Crystal record: MgHfIrGa (F-43m)

This crystal was derived from MgZrIrAl (F-43m) by replacing Zr by Hf, then replacing Al by Ga.

How was it computed?
r2SCAN: meta-GGA DFT (our DFT code), gave the structure
HSE06: hybrid DFT (VASP), relaxed for itself
PBEsol: plane-wave DFT (VASP), relaxed for itself

Computing times, on virtual CPUs of a shared AMD EPYC server
Method | k-points | One run
r2SCAN (our DFT code) | 8×8×8 | 20 s on 1 CPU
PBEsol (VASP) | 8×8×8 | not given
TM (VASP) | 8×8×8 | not given
rSCAN (GPAW) | 8×8×8 | not given
DD-r2SCANH (our DFT code) | 5×5×5 | 48 s on 1 CPU
HSE06 (VASP) | 4×4×4 | not given
RPA@r2SCAN (VASP) | n/a | not given
One run is the wall time to compute the 4-atom cell from scratch, at fixed geometry with those k-points, plus any analysis of its bands, orbitals and charges, which differs between methods. One run of DD-r2SCANH (our DFT code) leaves out the run for its permittivity. Semilocal runs correct the energies, forces and stresses of HSE06 (VASP) for a coarse k-mesh, and a single run's time leaves them out. The RPA's time for a cell covers about twenty starts of its program, on the primitive cell and several k-meshes, which count as one run.

Spin-orbit coupling is left out of the properties listed below, though the crystal holds Ir. A static permittivity above about 25 can be sensitive to the pseudopotential for Hf. Programs then differ by 10 to 40%, and two that agree can share an error. The HSE06 k-mesh is coarse, which can put its gap about 0.05 eV off.

Where are the atoms?
The crystal is cubic (F-43m). Its primitive cell in JSON:
{"lattice_angstrom": [[0.0, 3.1857, 3.1857], [3.1857, 0.0, 3.1857], [3.1857, 3.1857, 0.0]], "species": ["Mg", "Ga", "Hf", "Ir"], "fractional": [[0.0, 0.0, 0.0], [0.25, 0.25, 0.25], [0.75, 0.75, 0.75], [0.5, 0.5, 0.5]]}

What does the calculation predict?
Property | r2SCAN | HSE06 | PBEsol
Band gap (eV) | 1.24 | 1.54 | 1.06
Formation energy (eV/atom) | −0.606 | −0.692 | −0.559
Volume per atom (Å³) | 16.17 | 16.08 | 15.95
Mean static permittivity | 32.6 | n/a | n/a
Bulk modulus (GPa) | n/a | 161 | 158
Harmonic-mean electron mass (m_e) | 1.421 | 1.239 | 1.414

In r2SCAN the gap is indirect; the valence edge is mainly Hf d and Ir d; the conduction edge is mainly Ir d and Hf d.

What is known of its stability?
At 0 K, r2SCAN finds no imaginary vibration at the zone centre. The RPA's numerical error is about 5 meV per atom in a crystal with a clear gap and 15 in one without, or at times three times that, so it doesn't resolve smaller differences. In RPA@r2SCAN (VASP), at the r2SCAN geometry, this crystal's formation energy from the elements is −0.572 eV/atom.